Relaxed structures: Co3NiO8

One point defect at a time was put into Co3NiO8: O vacancy (next to 2 Co and 1 Ni); Ni-on-Co antisite. The perfect cell has 24 atoms. Its lattice was held, and the atoms relaxed.

Co3NiO8 (R-3m), spin-polarized, relaxed in rVV10:
{"group": "R-3m", "cell": {"a": 5.683, "c": 13.017}, "sites": [["Co", "9e", 0, 0.5, 0], ["Ni", "3a", 0, 0, 0], ["O", "6c", 0, 0, 0.2622], ["O", "18h", 0.0016, 0.5008, 0.261]]}

A neutral O vacancy (next to 2 Co and 1 Ni) in Co3NiO8 (R-3m), 24-atom cell, spin-polarized, relaxed in r2SCAN+rVV10 (doubtful: the cells may differ in a second way, such as a distortion that only some of them made, so their differences needn't come from the stated change):
23
Lattice="-5.5575 0 0 -2.7788 4.813 0 2.7788 1.6043 -8.6834" pbc="T T T"
O -2.783 3.2 -7.751
O -0.011 3.215 -7.757
O -4.169 5.616 -7.761
O -1.384 5.623 -7.751
O -1.427 4.032 -5.362
O -2.817 1.626 -5.179
O 0.016 1.599 -5.214
O -4.155 3.999 -5.214
Co -2.723 3.26 -4.406
Co -1.405 5.541 -4.406
Co -1.398 0.807 -4.277
Ni -5.53 3.193 -4.324
O -1.387 2.428 -3.404
O -5.574 4.8 -3.404
O -2.77 4.808 -3.382
O -4.174 0.806 -0.954
O -2.785 3.211 -0.954
O -1.392 0.804 -0.945
O -5.542 3.2 -0.946
Co -4.169 2.407 -0.003
Co -1.391 2.406 -0.012
Co -5.558 4.814 -0.012
Ni -2.78 4.814 -0.014

A neutral O vacancy (next to 2 Co and 1 Ni) in Co3NiO8 (R-3m), 24-atom cell, spin-polarized, relaxed in rVV10:
23
Lattice="-5.6828 0 0 -2.8414 4.9215 0 2.8414 1.6405 -8.678" pbc="T T T"
O 0.001 3.28 -7.759
O -2.843 3.287 -7.745
O -4.256 5.738 -7.745
O -1.426 5.74 -7.745
O -1.467 4.128 -5.366
O 0.023 1.644 -5.207
O -2.877 1.661 -5.194
O -4.253 4.08 -5.207
Co -2.793 3.321 -4.41
Co -1.432 5.68 -4.41
Co -1.431 0.826 -4.281
Ni -5.647 3.26 -4.306
O -1.427 2.477 -3.386
O -5.7 4.919 -3.386
O -2.836 4.918 -3.38
O -4.256 0.829 -0.958
O -1.428 0.825 -0.952
O -2.846 3.271 -0.958
O -5.679 3.279 -0.941
Co -4.262 2.46 -0.009
Co -1.421 2.461 -0.012
Co -5.683 4.921 -0.012
Ni -2.842 4.922 -0.014

A neutral Ni-on-Co antisite in Co3NiO8 (R-3m), 24-atom cell, spin-polarized, relaxed in r2SCAN+rVV10 (doubtful: the cells may differ in a second way, such as a distortion that only some of them made, so their differences needn't come from the stated change):
{"group": "C2/m", "cell": {"a": 9.626, "b": 5.558, "c": 9.257, "beta": 110.28}, "sites": [["Co", "2b", 0, 0.5, 0], ["Co", "4e", 0.25, 0.25, 0], ["Co", "4f", 0.25, 0.25, 0.5], ["Ni", "2a", 0, 0, 0], ["Ni", "2c", 0, 0, 0.5], ["Ni", "2d", 0, 0.5, 0.5], ["O", "4i", 0.1294, 0.5, 0.8922], ["O", "4i", 0.13, 0.5, 0.3926], ["O", "4i", 0.1301, 0, 0.3927], ["O", "4i", 0.1306, 0, 0.8922], ["O", "8j", 0.1187, 0.25, 0.6081], ["O", "8j", 0.1191, 0.2487, 0.1083]]}

A neutral Ni-on-Co antisite in Co3NiO8 (R-3m), 24-atom cell, spin-polarized, relaxed in rVV10:
{"group": "C2/m", "cell": {"a": 9.843, "b": 5.683, "c": 9.278, "beta": 110.71}, "sites": [["Co", "2b", 0, 0.5, 0], ["Co", "4e", 0.25, 0.25, 0], ["Co", "4f", 0.25, 0.25, 0.5], ["Ni", "2a", 0, 0, 0], ["Ni", "2c", 0, 0, 0.5], ["Ni", "2d", 0, 0.5, 0.5], ["O", "4i", 0.1311, 0.5, 0.8933], ["O", "4i", 0.1313, 0, 0.8915], ["O", "4i", 0.1317, 0.5, 0.3922], ["O", "4i", 0.1317, 0, 0.3923], ["O", "8j", 0.1199, 0.2511, 0.1085], ["O", "8j", 0.12, 0.25, 0.6091]]}
